Relaxed structures: HfMnCoRh

A uniaxial stress strained HfMnCoRh along [001]. Positive strain is tensile. The atoms and the rest of the lattice relaxed, so that the only stress is the imposed one.

HfMnCoRh (F-43m), spin-polarized, relaxed in PBEsol (GPAW):
{"group": "F-43m", "cell": {"a": 6.13}, "sites": [["Co", "4d", 0.25, 0.25, 0.75], ["Hf", "4a", 0, 0, 0], ["Mn", "4b", 0, 0, 0.5], ["Rh", "4c", 0.25, 0.25, 0.25]]}

HfMnCoRh (F-43m), -0.5% uniaxial strain along [001], spin-polarized, relaxed in r2SCAN (VASP):
{"group": "I-4m2", "cell": {"a": 4.388, "c": 6.163}, "sites": [["Co", "2c", 0, 0.5, 0.25], ["Hf", "2a", 0, 0, 0], ["Mn", "2b", 0, 0, 0.5], ["Rh", "2d", 0, 0.5, 0.75]]}

HfMnCoRh (F-43m), -0.5% uniaxial strain along [001], spin-polarized, relaxed in PBEsol (GPAW):
{"group": "I-4m2", "cell": {"a": 4.344, "c": 6.099}, "sites": [["Co", "2d", 0, 0.5, 0.75], ["Hf", "2a", 0, 0, 0], ["Mn", "2b", 0, 0, 0.5], ["Rh", "2c", 0, 0.5, 0.25]]}

HfMnCoRh (F-43m), +0.5% uniaxial strain along [001], spin-polarized, relaxed in r2SCAN (VASP):
{"group": "I-4m2", "cell": {"a": 4.371, "c": 6.225}, "sites": [["Co", "2c", 0, 0.5, 0.25], ["Hf", "2a", 0, 0, 0], ["Mn", "2b", 0, 0, 0.5], ["Rh", "2d", 0, 0.5, 0.75]]}

HfMnCoRh (F-43m), +0.5% uniaxial strain along [001], spin-polarized, relaxed in PBEsol (GPAW):
{"group": "I-4m2", "cell": {"a": 4.325, "c": 6.161}, "sites": [["Co", "2c", 0, 0.5, 0.25], ["Hf", "2a", 0, 0, 0], ["Mn", "2b", 0, 0, 0.5], ["Rh", "2d", 0, 0.5, 0.75]]}

HfMnCoRh (F-43m), +1% uniaxial strain along [001], spin-polarized, relaxed in r2SCAN (VASP):
{"group": "I-4m2", "cell": {"a": 4.363, "c": 6.256}, "sites": [["Co", "2c", 0, 0.5, 0.25], ["Hf", "2a", 0, 0, 0], ["Mn", "2b", 0, 0, 0.5], ["Rh", "2d", 0, 0.5, 0.75]]}

HfMnCoRh (F-43m), +1% uniaxial strain along [001], spin-polarized, relaxed in PBEsol (GPAW):
{"group": "I-4m2", "cell": {"a": 4.315, "c": 6.191}, "sites": [["Co", "2c", 0, 0.5, 0.25], ["Hf", "2a", 0, 0, 0], ["Mn", "2b", 0, 0, 0.5], ["Rh", "2d", 0, 0.5, 0.75]]}

HfMnCoRh (F-43m), +1% uniaxial strain along [001], other dimensions held, spin-polarized, relaxed in r2SCAN (VASP):
{"group": "I-4m2", "cell": {"a": 4.38, "c": 6.256}, "sites": [["Co", "2c", 0, 0.5, 0.25], ["Hf", "2a", 0, 0, 0], ["Mn", "2b", 0, 0, 0.5], ["Rh", "2d", 0, 0.5, 0.75]]}

HfMnCoRh (F-43m), +1% uniaxial strain along [001], other dimensions held, spin-polarized, relaxed in PBEsol (GPAW):
{"group": "I-4m2", "cell": {"a": 4.334, "c": 6.191}, "sites": [["Co", "2c", 0, 0.5, 0.25], ["Hf", "2a", 0, 0, 0], ["Mn", "2b", 0, 0, 0.5], ["Rh", "2d", 0, 0.5, 0.75]]}
